Relaxed structures: TaCo2Cu

In TaCo2Cu, one Ta atom in 8 was replaced by Sc or Zr. All runs used one cell of 32 atoms, in which the atoms and the lattice relaxed.

TaCo2Cu (P4/mmm), relaxed in r2SCAN:
{"group": "P4/mmm", "cell": {"a": 3.797, "c": 3.342}, "sites": [["Co", "2e", 0, 0.5, 0.5], ["Cu", "1c", 0.5, 0.5, 0], ["Ta", "1a", 0, 0, 0]]}

TaCo2Cu (P4/mmm), relaxed in r2SCAN+SOC:
{"group": "P4/mmm", "cell": {"a": 3.797, "c": 3.34}, "sites": [["Co", "2e", 0, 0.5, 0.5], ["Cu", "1c", 0.5, 0.5, 0], ["Ta", "1a", 0, 0, 0]]}

TaCo2Cu (P4/mmm), relaxed in HSE06:
{"group": "P4/mmm", "cell": {"a": 3.83, "c": 3.273}, "sites": [["Co", "2e", 0, 0.5, 0.5], ["Cu", "1c", 0.5, 0.5, 0], ["Ta", "1a", 0, 0, 0]]}

TaCo2Cu (P4/mmm), relaxed in HSEsol:
{"group": "P4/mmm", "cell": {"a": 3.786, "c": 3.257}, "sites": [["Co", "2e", 0, 0.5, 0.5], ["Cu", "1c", 0.5, 0.5, 0], ["Ta", "1a", 0, 0, 0]]}

Sc substituting for Ta in TaCo2Cu (P4/mmm), 1 in 8, relaxed in r2SCAN:
{"group": "I4/mmm", "cell": {"a": 7.575, "c": 13.477}, "sites": [["Co", "16n", 0, 0.2485, 0.3752], ["Co", "16n", 0, 0.2548, 0.1273], ["Cu", "8f", 0.25, 0.25, 0.25], ["Cu", "8h", 0.2499, 0.2499, 0.5], ["Sc", "2a", 0, 0, 0], ["Ta", "2b", 0, 0, 0.5], ["Ta", "4c", 0, 0.5, 0], ["Ta", "4d", 0, 0.5, 0.25], ["Ta", "4e", 0, 0, 0.249]]}

Sc substituting for Ta in TaCo2Cu (P4/mmm), 1 in 8, relaxed in PBEsol:
{"group": "I4/mmm", "cell": {"a": 7.534, "c": 13.481}, "sites": [["Co", "16n", 0, 0.2486, 0.3752], ["Co", "16n", 0, 0.2544, 0.1271], ["Cu", "8f", 0.25, 0.25, 0.25], ["Cu", "8h", 0.2499, 0.2499, 0.5], ["Sc", "2a", 0, 0, 0], ["Ta", "2b", 0, 0, 0.5], ["Ta", "4c", 0, 0.5, 0], ["Ta", "4d", 0, 0.5, 0.25], ["Ta", "4e", 0, 0, 0.2489]]}

Sc substituting for Ta in TaCo2Cu (P4/mmm), 1 in 8, relaxed in r2SCAN+SOC:
{"group": "I4/mmm", "cell": {"a": 7.569, "c": 13.487}, "sites": [["Co", "16n", 0, 0.2485, 0.3752], ["Co", "16n", 0, 0.2549, 0.1273], ["Cu", "8f", 0.25, 0.25, 0.25], ["Cu", "8h", 0.2498, 0.2498, 0.5], ["Sc", "2a", 0, 0, 0], ["Ta", "2b", 0, 0, 0.5], ["Ta", "4c", 0, 0.5, 0], ["Ta", "4d", 0, 0.5, 0.25], ["Ta", "4e", 0, 0, 0.2491]]}

Sc substituting for Ta in TaCo2Cu (P4/mmm), 1 in 8, relaxed in HSE06:
{"group": "I4/mmm", "cell": {"a": 7.626, "c": 13.248}, "sites": [["Co", "16n", 0, 0.2485, 0.3754], ["Co", "16n", 0, 0.2556, 0.1275], ["Cu", "8f", 0.25, 0.25, 0.25], ["Cu", "8h", 0.2498, 0.2498, 0], ["Sc", "2a", 0, 0, 0], ["Ta", "2b", 0, 0, 0.5], ["Ta", "4c", 0, 0.5, 0], ["Ta", "4d", 0, 0.5, 0.25], ["Ta", "4e", 0, 0, 0.2489]]}

Zr substituting for Ta in TaCo2Cu (P4/mmm), 1 in 8, relaxed in r2SCAN:
{"group": "I4/mmm", "cell": {"a": 7.607, "c": 13.425}, "sites": [["Co", "16n", 0, 0.2491, 0.3749], ["Co", "16n", 0, 0.2544, 0.1273], ["Cu", "8f", 0.25, 0.25, 0.25], ["Cu", "8h", 0.2484, 0.2484, 0.5], ["Ta", "2b", 0, 0, 0.5], ["Ta", "4c", 0, 0.5, 0], ["Ta", "4d", 0, 0.5, 0.25], ["Ta", "4e", 0, 0, 0.2498], ["Zr", "2a", 0, 0, 0]]}

Zr substituting for Ta in TaCo2Cu (P4/mmm), 1 in 8, relaxed in PBEsol:
{"group": "I4/mmm", "cell": {"a": 7.566, "c": 13.429}, "sites": [["Co", "16n", 0, 0.2491, 0.3749], ["Co", "16n", 0, 0.2541, 0.1271], ["Cu", "8f", 0.25, 0.25, 0.25], ["Cu", "8h", 0.2484, 0.2484, 0.5], ["Ta", "2b", 0, 0, 0.5], ["Ta", "4c", 0, 0.5, 0], ["Ta", "4d", 0, 0.5, 0.25], ["Ta", "4e", 0, 0, 0.2496], ["Zr", "2a", 0, 0, 0]]}

Zr substituting for Ta in TaCo2Cu (P4/mmm), 1 in 8, relaxed in r2SCAN+SOC:
{"group": "I4/mmm", "cell": {"a": 7.604, "c": 13.425}, "sites": [["Co", "16n", 0, 0.2491, 0.3749], ["Co", "16n", 0, 0.2544, 0.1274], ["Cu", "8f", 0.25, 0.25, 0.25], ["Cu", "8h", 0.2483, 0.2483, 0.5], ["Ta", "2b", 0, 0, 0.5], ["Ta", "4c", 0, 0.5, 0], ["Ta", "4d", 0, 0.5, 0.25], ["Ta", "4e", 0, 0, 0.2498], ["Zr", "2a", 0, 0, 0]]}

Zr substituting for Ta in TaCo2Cu (P4/mmm), 1 in 8, relaxed in HSE06:
{"group": "I4/mmm", "cell": {"a": 7.659, "c": 13.187}, "sites": [["Co", "16n", 0, 0.2492, 0.3751], ["Co", "16n", 0, 0.2544, 0.1275], ["Cu", "8f", 0.25, 0.25, 0.25], ["Cu", "8h", 0.2489, 0.2489, 0.5], ["Ta", "2b", 0, 0, 0.5], ["Ta", "4c", 0, 0.5, 0], ["Ta", "4d", 0, 0.5, 0.25], ["Ta", "4e", 0, 0, 0.25], ["Zr", "2a", 0, 0, 0]]}

Zr substituting for Ta in TaCo2Cu (P4/mmm), 1 in 8, relaxed in HSEsol:
{"group": "I4/mmm", "cell": {"a": 7.574, "c": 13.113}, "sites": [["Co", "16n", 0, 0.2492, 0.3751], ["Co", "16n", 0, 0.2542, 0.1274], ["Cu", "8f", 0.25, 0.25, 0.25], ["Cu", "8h", 0.2489, 0.2489, 0.5], ["Ta", "2b", 0, 0, 0.5], ["Ta", "4c", 0, 0.5, 0], ["Ta", "4d", 0, 0.5, 0.25], ["Ta", "4e", 0, 0, 0.2499], ["Zr", "2a", 0, 0, 0]]}
